Computed properties of HfTiSe4 (P21)

This crystal was built from HfO2 (P21/c) by replacing O by Se, then replacing 50% of the Hf by Ti in an ordered pattern.

Our DFT code relaxed the cell in r2SCAN, with our DFT code's soft PAW datasets, plane waves to 500 eV, Gaussian smearing of 0.02 eV. That geometry also served for the hybrid HSE06 (VASP). A copy was also relaxed with PBEsol (our DFT code).

Computing times, on virtual CPUs of a shared AMD EPYC server
Method | k-points | One run
r2SCAN (our DFT code) | 4×4×4 | 2.9 min on 1 CPU
r2SCAN (VASP) | 4×4×4 | not given
PBEsol (our DFT code) | 4×4×4 | 1.8 min on 1 CPU
SCAN (VASP) | 4×4×4 | not given
MS0 (VASP) | 4×4×4 | not given
HSE06 (VASP) | 2×2×2 | not given
B1WC (VASP) | 2×2×2 | not given
One run is the wall time to compute the 12-atom cell from scratch, at fixed geometry with those k-points, plus any analysis of its bands, orbitals and charges, which differs between methods.

{"space_group": "P21 (No. 4)", "abc_angstrom": [6.307, 6.51, 6.569], "angles": [90, 98.92, 90], "sites": [["Se", "2a", 0.074, 0.7329, 0.2476], ["Se", "2a", 0.9279, 0.2702, 0.2345], ["Se", "2a", 0.4143, 0.137, 0.4181], ["Se", "2a", 0.5753, 0.85, 0.073], ["Ti", "2a", 0.2174, 0.0674, 0.046], ["Hf", "2a", 0.2059, 0.4424, 0.5487]]}

Hf has 7 Se at 2.60 to 2.77 Å; Ti has 7 Se at 2.45 to 2.77 Å.

Band gap (eV): r2SCAN gives 0.32, HSE06 gives 0.77, PBEsol gives 0.00
Formation energy (eV/atom): r2SCAN gives −1.238, PBEsol gives −1.091
Volume per atom (Å³): r2SCAN gives 22.21, PBEsol gives 21.18
Bulk modulus (GPa): PBEsol gives 54
Harmonic-mean electron mass (m_e): r2SCAN gives 0.742
Harmonic-mean hole mass (m_e): r2SCAN gives 0.32

In r2SCAN the gap is indirect; the valence edge is mainly Se p; the conduction edge is mainly Ti d.

At 0 K, r2SCAN finds no imaginary vibration at the zone centre. Its r2SCAN energy of mixing from HfSe2 and TiSe2 in the P21/c structure is +12 meV/atom.